Relaxed structures: OsCl4

In OsCl4, one Os atom in 6 was replaced by V, Sb or Bi. All runs used one cell of 30 atoms, in which the atoms and the lattice relaxed.

OsCl4 (Cmmm), spin-polarized, relaxed in r2SCAN+D3(BJ):
{"group": "Cmmm", "cell": {"a": 7.965, "b": 8.291, "c": 3.586}, "sites": [["Cl", "4g", 0.2161, 0.5, 0], ["Cl", "4j", 0, 0.1886, 0.5], ["Os", "2a", 0, 0, 0]]}

OsCl4 (Cmmm), spin-polarized, relaxed in rVV10:
{"group": "Cmmm", "cell": {"a": 7.963, "b": 8.123, "c": 3.64}, "sites": [["Cl", "4g", 0.2121, 0.5, 0], ["Cl", "4j", 0, 0.1952, 0.5], ["Os", "2a", 0, 0, 0]]}

V substituting for Os in OsCl4 (Cmmm), 1 in 6, spin-polarized, relaxed in r2SCAN+D3(BJ):
{"group": "Immm", "cell": {"a": 7.96, "b": 8.355, "c": 21.375}, "sites": [["Cl", "4e", 0.2249, 0.5, 0.5], ["Cl", "4f", 0.2161, 0.5, 0], ["Cl", "8l", 0, 0.1874, 0.2489], ["Cl", "8l", 0, 0.1878, 0.4164], ["Cl", "8l", 0, 0.1922, 0.0834], ["Cl", "8m", 0.2156, 0.5, 0.3343], ["Cl", "8m", 0.2163, 0.5, 0.1674], ["Os", "2c", 0, 0, 0.5], ["Os", "4i", 0, 0, 0.1651], ["Os", "4i", 0, 0, 0.3325], ["V", "2a", 0, 0, 0]]}

V substituting for Os in OsCl4 (Cmmm), 1 in 6, spin-polarized, relaxed in rVV10:
{"group": "Immm", "cell": {"a": 7.955, "b": 8.186, "c": 21.681}, "sites": [["Cl", "4e", 0.2216, 0.5, 0.5], ["Cl", "4f", 0.2121, 0.5, 0], ["Cl", "8l", 0, 0.194, 0.2488], ["Cl", "8l", 0, 0.1945, 0.4163], ["Cl", "8l", 0, 0.1987, 0.0831], ["Cl", "8m", 0.2115, 0.5, 0.3342], ["Cl", "8m", 0.2122, 0.5, 0.1674], ["Os", "2c", 0, 0, 0.5], ["Os", "4i", 0, 0, 0.1649], ["Os", "4i", 0, 0, 0.3325], ["V", "2a", 0, 0, 0]]}

V substituting for Os in OsCl4 (Cmmm), 1 in 6, spin-polarized, relaxed in r2SCAN+rVV10:
{"group": "Immm", "cell": {"a": 7.932, "b": 8.267, "c": 21.352}, "sites": [["Cl", "4e", 0.2238, 0.5, 0.5], ["Cl", "4f", 0.2151, 0.5, 0], ["Cl", "8l", 0, 0.1895, 0.2489], ["Cl", "8l", 0, 0.1898, 0.4164], ["Cl", "8l", 0, 0.1943, 0.0834], ["Cl", "8m", 0.2146, 0.5, 0.3342], ["Cl", "8m", 0.2153, 0.5, 0.1674], ["Os", "2c", 0, 0, 0.5], ["Os", "4i", 0, 0, 0.1651], ["Os", "4i", 0, 0, 0.3325], ["V", "2a", 0, 0, 0]]}

Sb substituting for Os in OsCl4 (Cmmm), 1 in 6, spin-polarized, relaxed in r2SCAN+D3(BJ):
{"group": "Immm", "cell": {"a": 8.068, "b": 8.326, "c": 21.807}, "sites": [["Cl", "4e", 0.1967, 0.5, 0.5], ["Cl", "4f", 0.2191, 0.5, 0], ["Cl", "8l", 0, 0.1867, 0.4171], ["Cl", "8l", 0, 0.1888, 0.2523], ["Cl", "8l", 0, 0.1988, 0.0939], ["Cl", "8m", 0.2195, 0.5, 0.3295], ["Cl", "8m", 0.22, 0.5, 0.1666], ["Os", "2c", 0, 0, 0.5], ["Os", "4i", 0, 0, 0.1706], ["Os", "4i", 0, 0, 0.335], ["Sb", "2a", 0, 0, 0]]}

Sb substituting for Os in OsCl4 (Cmmm), 1 in 6, spin-polarized, relaxed in rVV10:
{"group": "Immm", "cell": {"a": 8.075, "b": 8.146, "c": 22.162}, "sites": [["Cl", "4e", 0.1908, 0.5, 0.5], ["Cl", "4f", 0.2151, 0.5, 0], ["Cl", "8l", 0, 0.1929, 0.4169], ["Cl", "8l", 0, 0.1962, 0.2523], ["Cl", "8l", 0, 0.2067, 0.0948], ["Cl", "8m", 0.2156, 0.5, 0.3294], ["Cl", "8m", 0.2165, 0.5, 0.1675], ["Os", "2c", 0, 0, 0.5], ["Os", "4i", 0, 0, 0.1709], ["Os", "4i", 0, 0, 0.335], ["Sb", "2a", 0, 0, 0]]}

Sb substituting for Os in OsCl4 (Cmmm), 1 in 6, spin-polarized, relaxed in r2SCAN+rVV10:
{"group": "Immm", "cell": {"a": 8.04, "b": 8.235, "c": 21.776}, "sites": [["Cl", "4e", 0.1957, 0.5, 0.5], ["Cl", "4f", 0.218, 0.5, 0], ["Cl", "8l", 0, 0.1886, 0.417], ["Cl", "8l", 0, 0.191, 0.2521], ["Cl", "8l", 0, 0.2012, 0.0937], ["Cl", "8m", 0.2184, 0.5, 0.3298], ["Cl", "8m", 0.219, 0.5, 0.167], ["Os", "2c", 0, 0, 0.5], ["Os", "4i", 0, 0, 0.1705], ["Os", "4i", 0, 0, 0.3348], ["Sb", "2a", 0, 0, 0]]}

Bi substituting for Os in OsCl4 (Cmmm), 1 in 6, spin-polarized, relaxed in r2SCAN+D3(BJ):
{"group": "Immm", "cell": {"a": 8.198, "b": 8.29, "c": 21.984}, "sites": [["Bi", "2a", 0, 0, 0], ["Cl", "4e", 0.189, 0.5, 0.5], ["Cl", "4f", 0.2233, 0.5, 0], ["Cl", "8l", 0, 0.187, 0.4175], ["Cl", "8l", 0, 0.1903, 0.2539], ["Cl", "8l", 0, 0.2015, 0.0984], ["Cl", "8m", 0.2237, 0.5, 0.3273], ["Cl", "8m", 0.2247, 0.5, 0.1661], ["Os", "2c", 0, 0, 0.5], ["Os", "4i", 0, 0, 0.173], ["Os", "4i", 0, 0, 0.3361]]}

Bi substituting for Os in OsCl4 (Cmmm), 1 in 6, spin-polarized, relaxed in rVV10:
{"group": "Immm", "cell": {"a": 8.079, "b": 8.228, "c": 22.299}, "sites": [["Bi", "2a", 0, 0, 0], ["Cl", "4g", 0, 0.3147, 0], ["Cl", "4h", 0, 0.28, 0.5], ["Cl", "8l", 0, 0.2778, 0.3325], ["Cl", "8l", 0, 0.2795, 0.1721], ["Cl", "8m", 0.194, 0, 0.4171], ["Cl", "8m", 0.1986, 0, 0.2533], ["Cl", "8m", 0.2108, 0, 0.0983], ["Os", "2c", 0, 0, 0.5], ["Os", "4i", 0, 0, 0.1727], ["Os", "4i", 0, 0, 0.3358]]}

Bi substituting for Os in OsCl4 (Cmmm), 1 in 6, spin-polarized, relaxed in r2SCAN+rVV10:
{"group": "Immm", "cell": {"a": 8.169, "b": 8.198, "c": 21.944}, "sites": [["Bi", "2a", 0, 0, 0], ["Cl", "4e", 0.188, 0.5, 0.5], ["Cl", "4f", 0.2222, 0.5, 0], ["Cl", "8l", 0, 0.189, 0.4173], ["Cl", "8l", 0, 0.1926, 0.2536], ["Cl", "8l", 0, 0.2042, 0.0981], ["Cl", "8m", 0.2226, 0.5, 0.3278], ["Cl", "8m", 0.2237, 0.5, 0.1666], ["Os", "2c", 0, 0, 0.5], ["Os", "4i", 0, 0, 0.1727], ["Os", "4i", 0, 0, 0.3359]]}
